Orthorhombic ZnCd3Te2Se2 from first principles

This crystal was built from CdTe (F-43m) by replacing 25% of the Cd by Zn in an ordered pattern, then replacing 50% of the Te by Se in an ordered pattern.

The geometry is from LDA (our DFT code, 420 eV cutoff) under symmetry constraints. Single-point runs followed with the hybrid HSE06 (VASP). Values from the machine-learned potential PET-OMat-S follow a separate relaxation.

Computing times, on virtual CPUs of a shared Intel Xeon (Granite Rapids) server
Method | k-points | One run
LDA (our DFT code) | 4×4×4 | 90 s on 1 CPU
r2SCAN+D3(BJ) (our DFT code) | 4×4×4 | 72 s on 1 CPU
HSE06 (VASP) | 2×2×2 | not given
PET-OMat-S | n/a | under 1 s on 1 CPU
One run is the wall time to compute the 8-atom cell from scratch, at fixed geometry with those k-points, plus any analysis of its bands, orbitals and charges, which differs between methods.

Spin-orbit coupling is left out of the properties listed below, though the crystal holds Te.

Property | Method and value
Band gap (eV) | LDA gives 0.43, HSE06 gives 1.58
Formation energy (eV/atom) | LDA gives −0.449, PET-OMat-S gives −0.535
Volume per atom (Å³) | LDA gives 28.39, PET-OMat-S gives 31.32
Bulk modulus (GPa) | LDA gives 54, PET-OMat-S gives 41
Harmonic-mean electron mass (m_e) | LDA gives 0.049
Harmonic-mean hole mass (m_e) | LDA gives 0.13

In LDA the gap is direct in this ordered cell; the valence edge is mainly Te p and Se p.

At 0 K, LDA finds no imaginary vibration at the zone centre. Its LDA energy of mixing from ZnCd3Te4 and ZnCd3Se4 in the P-43m structure is +16 meV/atom.

The crystal is orthorhombic (Cmm2). Its primitive cell in extended XYZ format, in Å:
8
Lattice="4.3044 0 4.3359 4.3044 0 -4.3359 0 6.0837 0" pbc="T T T"
Zn 0 5.965 0
Cd 4.304 5.995 0
Cd 2.152 3.156 2.168
Cd 2.152 3.156 -2.168
Se 6.555 4.626 0
Se 2.053 4.626 0
Te 4.304 1.447 -2.266
Te 4.304 1.447 2.266

Zn has 2 Se at 2.45 and 2 Te at 2.60 Å; Cd has 2 Se at 2.62 to 2.63 and 2 Te at 2.74 to 2.75 Å.